Relaxed structures: Ru2CoSn

One point defect at a time was put into Ru2CoSn: Sn-on-Co antisite; Co-on-Sn antisite; Ru-on-Sn antisite. The perfect cell has 32 atoms. Its lattice was held, and the atoms relaxed.

A neutral Sn-on-Co antisite in Ru2CoSn (Fm-3m), 32-atom cell, spin-polarized, relaxed in PBEsol:
{"group": "Fm-3m", "cell": {"a": 12.227}, "sites": [["Co", "4b", 0, 0, 0.5], ["Co", "24d", 0, 0.25, 0.25], ["Ru", "32f", 0.1258, 0.1258, 0.3742], ["Ru", "32f", 0.1263, 0.1263, 0.1263], ["Sn", "4a", 0, 0, 0], ["Sn", "8c", 0.25, 0.25, 0.25], ["Sn", "24e", 0, 0, 0.2539]]}

A neutral Co-on-Sn antisite in Ru2CoSn (Fm-3m), 32-atom cell, spin-polarized, relaxed in PBEsol:
{"group": "R3m", "cell": {"a": 8.646, "c": 21.178}, "sites": [["Co", "3a", 0, 0, 0.2325], ["Co", "3a", 0, 0, 0.4946], ["Co", "3a", 0, 0, 0.9919], ["Co", "9b", 0.1708, 0.3416, 0.3356], ["Co", "9b", 0.18, 0.36, 0.8368], ["Ru", "3a", 0, 0, 0.1169], ["Ru", "3a", 0, 0, 0.3579], ["Ru", "3a", 0, 0, 0.6177], ["Ru", "3a", 0, 0, 0.8691], ["Ru", "9b", 0.0043, 0.5021, 0.8807], ["Ru", "9b", 0.1708, 0.3416, 0.4623], ["Ru", "9b", 0.1729, 0.3458, 0.7113], ["Ru", "9b", 0.1833, 0.3665, 0.9575], ["Sn", "3a", 0, 0, 0.7433], ["Sn", "9b", 0.1728, 0.3456, 0.5872], ["Sn", "9b", 0.1752, 0.3503, 0.0855]]}

A neutral Ru-on-Sn antisite in Ru2CoSn (Fm-3m), 32-atom cell, spin-polarized, relaxed in PBEsol:
{"group": "R3m", "cell": {"a": 8.646, "c": 21.178}, "sites": [["Co", "3a", 0, 0, 0.4961], ["Co", "3a", 0, 0, 0.9899], ["Co", "9b", 0.1712, 0.3424, 0.3379], ["Co", "9b", 0.1826, 0.3652, 0.8373], ["Ru", "3a", 0, 0, 0.111], ["Ru", "3a", 0, 0, 0.23], ["Ru", "3a", 0, 0, 0.3604], ["Ru", "3a", 0, 0, 0.6194], ["Ru", "3a", 0, 0, 0.8685], ["Ru", "9b", 0.168, 0.336, 0.2161], ["Ru", "9b", 0.1714, 0.3428, 0.4639], ["Ru", "9b", 0.1729, 0.3459, 0.7124], ["Ru", "9b", 0.1822, 0.3643, 0.9594], ["Sn", "3a", 0, 0, 0.744], ["Sn", "9b", 0.174, 0.3479, 0.5885], ["Sn", "9b", 0.1764, 0.3528, 0.0873]]}
